Relaxed structures: ZnTe

Shear strain was applied to ZnTe between [110] and [001]. The strain is the decrease of the right angle between them, in hundredths of a radian. Only the atoms relaxed in the strained cells.

ZnTe (F-43m), relaxed in WC (Quantum ESPRESSO):
{"group": "F-43m", "cell": {"a": 6.077}, "sites": [["Te", "4d", 0.25, 0.25, 0.75], ["Zn", "4a", 0, 0, 0]]}

ZnTe (F-43m), relaxed in OFR2 (VASP):
{"group": "F-43m", "cell": {"a": 6.056}, "sites": [["Te", "4c", 0.25, 0.25, 0.25], ["Zn", "4a", 0, 0, 0]]}

ZnTe (F-43m), +0.75% shear strain between [110] and [001], relaxed in r2SCAN (VASP):
{"group": "Cm", "cell": {"a": 7.46, "b": 4.322, "c": 4.322, "beta": 124.98}, "sites": [["Te", "2a", 0.25, 0.5, 0.2509], ["Zn", "2a", 0, 0, 0.9991]]}

ZnTe (F-43m), +0.75% shear strain between [110] and [001], relaxed in PBEsol (VASP):
{"group": "Cm", "cell": {"a": 7.406, "b": 4.291, "c": 4.291, "beta": 124.98}, "sites": [["Te", "2a", 0.25, 0.5, 0.2509], ["Zn", "2a", 0, 0, 0.9991]]}

ZnTe (F-43m), +0.75% shear strain between [110] and [001], relaxed in WC (Quantum ESPRESSO):
{"group": "Cm", "cell": {"a": 7.417, "b": 4.297, "c": 4.297, "beta": 124.98}, "sites": [["Te", "2a", 0.25, 0.5, 0.2509], ["Zn", "2a", 0, 0, 0.9991]]}

ZnTe (F-43m), +0.75% shear strain between [110] and [001], relaxed in OFR2 (VASP):
{"group": "Cm", "cell": {"a": 7.391, "b": 4.282, "c": 4.282, "beta": 124.98}, "sites": [["Te", "2a", 0.25, 0, 0.7491], ["Zn", "2a", 0.5, 0.5, 0.0009]]}

ZnTe (F-43m), +1.5% shear strain between [110] and [001], relaxed in r2SCAN (VASP):
{"group": "Cm", "cell": {"a": 7.433, "b": 4.322, "c": 4.322, "beta": 124.69}, "sites": [["Te", "2a", 0.25, 0.5, 0.2517], ["Zn", "2a", 0.5, 0.5, 0.9983]]}

ZnTe (F-43m), +1.5% shear strain between [110] and [001], relaxed in PBEsol (VASP):
{"group": "Cm", "cell": {"a": 7.38, "b": 4.291, "c": 4.291, "beta": 124.69}, "sites": [["Te", "2a", 0.25, 0.5, 0.2518], ["Zn", "2a", 0, 0, 0.9982]]}

ZnTe (F-43m), +1.5% shear strain between [110] and [001], relaxed in WC (Quantum ESPRESSO):
{"group": "Cm", "cell": {"a": 7.39, "b": 4.297, "c": 4.297, "beta": 124.69}, "sites": [["Te", "2a", 0.25, 0.5, 0.2518], ["Zn", "2a", 0, 0, 0.9982]]}

ZnTe (F-43m), +1.5% shear strain between [110] and [001], relaxed in OFR2 (VASP):
{"group": "Cm", "cell": {"a": 7.364, "b": 4.282, "c": 4.282, "beta": 124.69}, "sites": [["Te", "2a", 0.25, 0, 0.7482], ["Zn", "2a", 0.5, 0.5, 0.0018]]}

ZnTe (F-43m), +2.25% shear strain between [110] and [001], relaxed in r2SCAN (VASP):
{"group": "Cm", "cell": {"a": 7.407, "b": 4.322, "c": 4.322, "beta": 124.4}, "sites": [["Te", "2a", 0.25, 0.5, 0.2526], ["Zn", "2a", 0, 0, 0.9974]]}

ZnTe (F-43m), +2.25% shear strain between [110] and [001], relaxed in WC (Quantum ESPRESSO):
{"group": "Cm", "cell": {"a": 7.364, "b": 4.297, "c": 4.297, "beta": 124.4}, "sites": [["Te", "2a", 0.25, 0.5, 0.2527], ["Zn", "2a", 0, 0, 0.9973]]}

ZnTe (F-43m), +2.25% shear strain between [110] and [001], relaxed in OFR2 (VASP):
{"group": "Cm", "cell": {"a": 7.338, "b": 4.282, "c": 4.282, "beta": 124.4}, "sites": [["Te", "2a", 0.2501, 0, 0.7474], ["Zn", "2a", 0.4999, 0.5, 0.0026]]}
